Relaxed structures: Cu2CdGeTe4

In Cu2CdGeTe4, one Cd atom in 4 was replaced by Sc, Rh or Re. All runs used one cell of 32 atoms, in which the atoms and the lattice relaxed.

Cu2CdGeTe4 (I-42m), relaxed in vdW-DF3-opt2 (Quantum ESPRESSO):
{"group": "I-42m", "cell": {"a": 6.205, "c": 12.0}, "sites": [["Cd", "2a", 0, 0, 0], ["Cu", "4d", 0, 0.5, 0.25], ["Ge", "2b", 0, 0, 0.5], ["Te", "8i", 0.2375, 0.2375, 0.6385]]}

Cu2CdGeTe4 (I-42m), relaxed in r2SCAN+D3(BJ)-ATM (our DFT code):
{"group": "I-42m", "cell": {"a": 6.158, "c": 11.919}, "sites": [["Cd", "2a", 0, 0, 0], ["Cu", "4d", 0, 0.5, 0.25], ["Ge", "2b", 0, 0, 0.5], ["Te", "8i", 0.2358, 0.2358, 0.6376]]}

Sc substituting for Cd in Cu2CdGeTe4 (I-42m), 1 in 4, spin-polarized, relaxed in r2SCAN (our DFT code):
{"group": "I-4m2", "cell": {"a": 8.759, "c": 24.084}, "sites": [["Cd", "2b", 0, 0, 0.5], ["Cd", "2c", 0, 0.5, 0.25], ["Cd", "2d", 0, 0.5, 0.75], ["Cu", "16j", 0.2483, 0.2514, 0.8742], ["Ge", "4e", 0, 0, 0.2514], ["Ge", "4f", 0, 0.5, 0.5003], ["Sc", "2a", 0, 0, 0], ["Te", "8i", 0, 0.2354, 0.8173], ["Te", "8i", 0, 0.238, 0.3193], ["Te", "8i", 0, 0.2581, 0.0691], ["Te", "8i", 0, 0.263, 0.5695]]}

Sc substituting for Cd in Cu2CdGeTe4 (I-42m), 1 in 4, spin-polarized, relaxed in PBEsol (our DFT code):
{"group": "I-4m2", "cell": {"a": 8.689, "c": 23.832}, "sites": [["Cd", "2b", 0, 0, 0.5], ["Cd", "2c", 0, 0.5, 0.25], ["Cd", "2d", 0, 0.5, 0.75], ["Cu", "16j", 0.2484, 0.2512, 0.8743], ["Ge", "4e", 0, 0, 0.2513], ["Ge", "4f", 0, 0.5, 0.5003], ["Sc", "2a", 0, 0, 0], ["Te", "8i", 0, 0.2372, 0.8181], ["Te", "8i", 0, 0.2398, 0.32], ["Te", "8i", 0, 0.2575, 0.0698], ["Te", "8i", 0, 0.2614, 0.57]]}

Sc substituting for Cd in Cu2CdGeTe4 (I-42m), 1 in 4, spin-polarized, relaxed in r2SCAN+D3(BJ)-ATM (our DFT code):
{"group": "I-4m2", "cell": {"a": 8.72, "c": 23.948}, "sites": [["Cd", "2b", 0, 0, 0.5], ["Cd", "2c", 0, 0.5, 0.25], ["Cd", "2d", 0, 0.5, 0.75], ["Cu", "16j", 0.2483, 0.2513, 0.8742], ["Ge", "4e", 0, 0, 0.2514], ["Ge", "4f", 0, 0.5, 0.5002], ["Sc", "2a", 0, 0, 0], ["Te", "8i", 0, 0.2356, 0.8174], ["Te", "8i", 0, 0.2382, 0.3194], ["Te", "8i", 0, 0.2583, 0.0692], ["Te", "8i", 0, 0.2629, 0.5694]]}

Rh substituting for Cd in Cu2CdGeTe4 (I-42m), 1 in 4, relaxed in r2SCAN (our DFT code):
{"group": "I-4m2", "cell": {"a": 8.713, "c": 23.682}, "sites": [["Cd", "2b", 0, 0, 0.5], ["Cd", "2c", 0, 0.5, 0.25], ["Cd", "2d", 0, 0.5, 0.75], ["Cu", "16j", 0.2418, 0.2469, 0.1223], ["Ge", "4e", 0, 0, 0.2534], ["Ge", "4f", 0, 0.5, 0.0006], ["Rh", "2a", 0, 0, 0], ["Te", "8i", 0, 0.2335, 0.818], ["Te", "8i", 0, 0.2426, 0.3226], ["Te", "8i", 0, 0.2432, 0.0608], ["Te", "8i", 0, 0.2656, 0.5691]]}

Rh substituting for Cd in Cu2CdGeTe4 (I-42m), 1 in 4, relaxed in PBEsol (our DFT code):
{"group": "I-4m2", "cell": {"a": 8.648, "c": 23.454}, "sites": [["Cd", "2b", 0, 0, 0.5], ["Cd", "2c", 0, 0.5, 0.25], ["Cd", "2d", 0, 0.5, 0.75], ["Cu", "16j", 0.2425, 0.2467, 0.1224], ["Ge", "4e", 0, 0, 0.2536], ["Ge", "4f", 0, 0.5, 0.0012], ["Rh", "2a", 0, 0, 0], ["Te", "8i", 0, 0.2354, 0.8186], ["Te", "8i", 0, 0.241, 0.0615], ["Te", "8i", 0, 0.2447, 0.3234], ["Te", "8i", 0, 0.2643, 0.5695]]}

Rh substituting for Cd in Cu2CdGeTe4 (I-42m), 1 in 4, relaxed in vdW-DF3-opt2 (Quantum ESPRESSO):
{"group": "I-4m2", "cell": {"a": 8.756, "c": 23.659}, "sites": [["Cd", "2b", 0, 0, 0.5], ["Cd", "2c", 0, 0.5, 0.25], ["Cd", "2d", 0, 0.5, 0.75], ["Cu", "16j", 0.2425, 0.2465, 0.1225], ["Ge", "4e", 0, 0, 0.2538], ["Ge", "4f", 0, 0.5, 0.0013], ["Rh", "2a", 0, 0, 0], ["Te", "8i", 0, 0.2351, 0.8183], ["Te", "8i", 0, 0.2413, 0.0615], ["Te", "8i", 0, 0.2447, 0.3234], ["Te", "8i", 0, 0.2646, 0.5694]]}

Rh substituting for Cd in Cu2CdGeTe4 (I-42m), 1 in 4, relaxed in r2SCAN+D3(BJ)-ATM (our DFT code):
{"group": "I-4m2", "cell": {"a": 8.677, "c": 23.539}, "sites": [["Cd", "2b", 0, 0, 0.5], ["Cd", "2c", 0, 0.5, 0.25], ["Cd", "2d", 0, 0.5, 0.75], ["Cu", "16j", 0.2418, 0.2468, 0.1223], ["Ge", "4e", 0, 0, 0.2536], ["Ge", "4f", 0, 0.5, 0.0007], ["Rh", "2a", 0, 0, 0], ["Te", "8i", 0, 0.2336, 0.818], ["Te", "8i", 0, 0.2428, 0.3227], ["Te", "8i", 0, 0.2435, 0.0609], ["Te", "8i", 0, 0.2655, 0.5691]]}

Re substituting for Cd in Cu2CdGeTe4 (I-42m), 1 in 4, spin-polarized, relaxed in r2SCAN (our DFT code):
{"group": "I-4m2", "cell": {"a": 8.706, "c": 24.044}, "sites": [["Cd", "2b", 0, 0, 0.5], ["Cd", "2c", 0, 0.5, 0.25], ["Cd", "2d", 0, 0.5, 0.75], ["Cu", "16j", 0.2448, 0.2478, 0.8755], ["Ge", "4e", 0, 0, 0.254], ["Ge", "4f", 0, 0.5, 0.0016], ["Re", "2a", 0, 0, 0], ["Te", "8i", 0, 0.2325, 0.0645], ["Te", "8i", 0, 0.2348, 0.8164], ["Te", "8i", 0, 0.2437, 0.3223], ["Te", "8i", 0, 0.2655, 0.5687]]}

Re substituting for Cd in Cu2CdGeTe4 (I-42m), 1 in 4, spin-polarized, relaxed in PBEsol (our DFT code):
{"group": "I-4m2", "cell": {"a": 8.627, "c": 23.879}, "sites": [["Cd", "2b", 0, 0, 0.5], ["Cd", "2c", 0, 0.5, 0.25], ["Cd", "2d", 0, 0.5, 0.75], ["Cu", "16j", 0.245, 0.2484, 0.8755], ["Ge", "4e", 0, 0, 0.2539], ["Ge", "4f", 0, 0.5, 0.0025], ["Re", "2a", 0, 0, 0], ["Te", "8i", 0, 0.231, 0.0653], ["Te", "8i", 0, 0.2369, 0.8172], ["Te", "8i", 0, 0.2454, 0.323], ["Te", "8i", 0, 0.2647, 0.5688]]}

Re substituting for Cd in Cu2CdGeTe4 (I-42m), 1 in 4, spin-polarized, relaxed in r2SCAN+D3(BJ)-ATM (our DFT code):
{"group": "I-4m2", "cell": {"a": 8.662, "c": 23.93}, "sites": [["Cd", "2b", 0, 0, 0.5], ["Cd", "2c", 0, 0.5, 0.25], ["Cd", "2d", 0, 0.5, 0.75], ["Cu", "16j", 0.2449, 0.2479, 0.8755], ["Ge", "4e", 0, 0, 0.254], ["Ge", "4f", 0, 0.5, 0.0019], ["Re", "2a", 0, 0, 0], ["Te", "8i", 0, 0.2329, 0.0648], ["Te", "8i", 0, 0.2348, 0.8164], ["Te", "8i", 0, 0.2435, 0.3223], ["Te", "8i", 0, 0.2656, 0.5686]]}
